Relaxed structures: Ba2N

Films of Ba2N with (10-11) faces were cut to different thicknesses. Each has the bulk's composition, and bare surfaces. The in-plane lattice was held at the bulk's, and all atoms relaxed.

Ba2N (R-3m), relaxed in SOGGA (VASP):
{"group": "R-3m", "cell": {"a": 3.906, "c": 22.385}, "sites": [["Ba", "6c", 0, 0, 0.2674], ["N", "3a", 0, 0, 0]]}

The (10-11) surface of Ba2N (R-3m), 6.7 Å film, relaxed in r2SCAN (VASP):
6
Lattice="4.0096 0 0 -2.0048 7.7289 0 0 0 18.1525" pbc="T T F"
Ba 2.005 6.461 6.694
N 2.005 0.048 7.678
Ba 0 1.977 7.952
Ba 0 7.308 10.201
N 0 1.508 10.475
Ba 2.005 2.824 11.459

The (10-11) surface of Ba2N (R-3m), 6.7 Å film, relaxed in SOGGA (VASP):
6
Lattice="3.9057 0 0 -1.9529 7.546 0 0 0 18.1525" pbc="T T F"
Ba 1.953 6.26 6.771
N 1.953 0.038 7.728
Ba 0 1.938 7.937
Ba 0 7.127 10.215
N 0 1.481 10.425
Ba 1.953 2.805 11.382

The (10-11) surface of Ba2N (R-3m), 6.7 Å film, relaxed in LDA (SIESTA):
6
Lattice="3.8493 0 0 -1.9247 7.3248 0 0 0 18.1525" pbc="T T F"
Ba 1.925 5.739 7.1
Ba 0 1.774 7.814
N 0 7.231 7.82
N 0 1.569 10.332
Ba 0 7.026 10.339
Ba 1.925 3.06 11.053

The (10-11) surface of Ba2N (R-3m), 10.1 Å film, relaxed in SOGGA (VASP):
9
Lattice="3.9057 0 0 -1.9529 7.546 0 0 0 21.5095" pbc="T T F"
Ba 1.953 6.126 6.712
N 0 7.445 7.744
Ba 0 1.709 8.113
Ba 0 6.79 10.207
N 0 1.013 10.755
Ba 1.953 2.782 11.302
Ba 0 0.317 13.397
N 1.953 2.126 13.766
Ba 0 3.446 14.797

The (10-11) surface of Ba2N (R-3m), 10.1 Å film, relaxed in LDA (SIESTA):
9
Lattice="3.8493 0 0 -1.9247 7.3248 0 0 0 21.5095" pbc="T T F"
Ba 1.925 5.571 6.957
N 0 6.997 7.849
Ba 0 1.49 8.117
Ba 0 6.492 10.367
N 0 0.983 10.755
Ba 1.925 2.799 11.142
Ba 0 0.476 13.392
N 1.925 2.294 13.66
Ba 0 3.72 14.553

The (10-11) surface of Ba2N (R-3m), 13.4 Å film, relaxed in r2SCAN (VASP):
12
Lattice="4.0096 0 0 -2.0048 7.7289 0 0 0 24.8664" pbc="T T F"
Ba 2.005 6.325 6.512
N 0 7.602 7.603
Ba 0 1.718 8.088
Ba 0 6.847 10.06
N 0 0.955 10.728
Ba 2.005 2.575 11.483
Ba 0 0.018 13.383
N 2.005 1.638 14.139
Ba 0 3.475 14.807
Ba 2.005 0.876 16.778
N 0 2.721 17.263
Ba 2.005 3.997 18.354

The (10-11) surface of Ba2N (R-3m), 13.4 Å film, relaxed in SOGGA (VASP):
12
Lattice="3.9057 0 0 -1.9529 7.546 0 0 0 24.8664" pbc="T T F"
Ba 1.953 6.139 6.632
N 0 7.395 7.718
Ba 0 1.677 8.173
Ba 0 6.641 10.139
N 0 0.923 10.751
Ba 1.953 2.531 11.493
Ba 0 0.001 13.373
N 1.953 1.609 14.116
Ba 0 3.437 14.727
Ba 1.953 0.855 16.693
N 0 2.683 17.149
Ba 1.953 3.939 18.235

The (10-11) surface of Ba2N (R-3m), 16.8 Å film, relaxed in r2SCAN (VASP):
15
Lattice="4.0096 0 0 -2.0048 7.7289 0 0 0 28.2234" pbc="T T F"
Ba 2.005 6.324 6.436
N 0 7.581 7.553
Ba 0 1.686 8.074
Ba 0 6.773 9.991
N 0 0.853 10.712
Ba 2.005 2.491 11.491
Ba 2.005 7.602 13.317
N 2.005 1.556 14.112
Ba 0 3.239 14.907
Ba 2.005 0.621 16.733
N 0 2.259 17.511
Ba 2.005 4.068 18.232
Ba 0 1.426 20.149
N 2.005 3.26 20.67
Ba 0 4.517 21.787

The (10-11) surface of Ba2N (R-3m), 16.8 Å film, relaxed in SOGGA (VASP):
15
Lattice="3.9057 0 0 -1.9529 7.546 0 0 0 28.2234" pbc="T T F"
Ba 1.953 6.145 6.603
N 0 7.378 7.713
Ba 0 1.647 8.215
Ba 0 6.574 10.12
N 0 0.82 10.773
Ba 1.953 2.451 11.556
Ba 1.953 7.397 13.346
N 1.953 1.519 14.112
Ba 0 3.187 14.878
Ba 1.953 0.588 16.667
N 0 2.218 17.45
Ba 1.953 4.01 18.103
Ba 0 1.391 20.008
N 1.953 3.207 20.51
Ba 0 4.439 21.62
